Relaxed structures: NaLiPNbS6

In NaLiPNbS6, every P atom was replaced by V or Sb. Each began in the structure of NaLiPNbS6, and the atoms and the lattice relaxed within its symmetry.

NaLiSbNbS6 (R3), held on the lattice of NaLiPNbS6, relaxed in PBE (VASP):
{"group": "R3", "cell": {"a": 6.422, "c": 20.549}, "sites": [["Li", "3a", 0, 0, 0.7893], ["Na", "3a", 0, 0, 0.2968], ["Nb", "3a", 0, 0, 0.4823], ["S", "9b", 0.0088, 0.6486, 0.8664], ["S", "9b", 0.0419, 0.3606, 0.0635], ["Sb", "3a", 0, 0, 0.1185]]}
